Monoclinic Rb2AgSbO4 from first principles

Rb2AgSbO4 was modelled from Rb2AgAsO4 (P21/m; itself made from Cs2NaAsO4 by substitution) by replacing As by Sb.

We optimised the atoms and lattice with plane-wave PBEsol in VASP, keeping the symmetry. We then ran the hybrid HSE06@PBE (GPAW) and revTPSS (VASP) on the result.

Computing times, on virtual CPUs of a shared server
Method | k-points | One run
PBEsol (VASP) | 4×4×3 | not given
revTPSS (VASP) | 4×4×3 | not given
HSE06@PBE (GPAW) | 3×3×2 | 5.4 min on 8 CPUs
One run is the wall time to compute the 16-atom cell from scratch, at fixed geometry with those k-points, plus any analysis of its bands, orbitals and charges, which differs between methods.

An atom moved by 0.9 Å as the cell relaxed, so its bonds may not be those that it was built with. A machine-learned potential finds that this structure, once disturbed, distorts and gains at least 26 meV per atom.

data_Rb2AgSbO4
_symmetry_space_group_name_H-M 'P21/m'
_symmetry_Int_Tables_number 11
_cell_length_a 6.331
_cell_length_b 6.059
_cell_length_c 8.621
_cell_angle_alpha 90
_cell_angle_beta 93.48
_cell_angle_gamma 90
loop_
_atom_site_label
_atom_site_fract_x
_atom_site_fract_y
_atom_site_fract_z
O1 0.3264 0.5094 0.194
O2 0.8989 0.25 0.2189
O3 0.2363 0.25 0.4893
Sb1 0.1983 0.25 0.2693
Rb1 0.2962 0.25 0.8134
Rb2 0.7183 0.25 0.5075
Ag1 0.1882 0.75 0.0206

Ag has 3 O at 2.10 to 2.23 Å; Sb has 4 O at 1.90 to 1.92 Å.

Property | Method and value
Band gap (eV) | PBEsol gives 1.04, HSE06@PBE gives 2.63, revTPSS gives 1.20
Formation energy (eV/atom) | PBEsol gives −1.255
Volume per atom (Å³) | PBEsol gives 20.63
Harmonic-mean electron mass (m_e) | PBEsol gives 0.438

In PBEsol the gap is direct; the valence edge is mainly Ag d and O p. The machine-learned potential MACE-MPA-0 has no result, as it relaxes the parent to another structure.